Computed properties of Cr2MoO9 (P-3m1)

Cr2MoO9 was built from W2MoO9 (P-3m1; itself made from WO3 by substitution) by replacing W by Cr.

Method
VASP relaxed the cell in PBE, with PBE PAW potentials (O, Cr_pv, Mo_sv), a 520 eV cutoff, Gaussian smearing of 0.1 eV. A copy was also relaxed with the machine-learned potential PET-OMat-S.

Computing times, on virtual CPUs of a shared server
Method | k-points | One run
PBE (VASP) | 7×7×5 | 6.1 min on 8 CPUs
PET-OMat-S | n/a | under 1 s on 1 CPU
One run is the wall time to compute the 12-atom cell from scratch, at fixed geometry with those k-points, plus any analysis of its bands, orbitals and charges, which differs between methods.

A machine-learned potential finds that this structure, once disturbed, distorts and gains at least 210 meV per atom. The density of states is a broadened average over interpolated bands, and can be 20% or more from the value at the Fermi level itself. PBE often misses the gap of magnetic compounds like this one. The spins were started parallel, and another order may lie lower.

Structure
data_Cr2MoO9
_symmetry_space_group_name_H-M 'P-3m1'
_symmetry_Int_Tables_number 164
_cell_length_a 5.205
_cell_length_b 5.205
_cell_length_c 6.378
_cell_angle_alpha 90
_cell_angle_beta 90
_cell_angle_gamma 120
loop_
_atom_site_label
_atom_site_fract_x
_atom_site_fract_y
_atom_site_fract_z
O1 0 0.5 0.5
O2 0.3414 0.1707 0.1739
Mo1 0 0 0
Cr1 0.6667 0.3333 0.3425

Stability
At 0 K, PET-OMat-S finds it unstable, with imaginary vibration in a supercell of 48 atoms (down to 547i cm⁻¹).

Properties
Property | PBE | PET-OMat-S
Formation energy (eV/atom) | −1.461 | n/a
Spin moment per atom (μB) | 0.04 | n/a
Volume per atom (Å³) | 12.47 | 13.08
Density of states within 0.4 eV of E_F (states/eV per atom) | 0.51 | n/a

It has no band gap in PBE, and the states at the Fermi level are mainly O p and Cr d.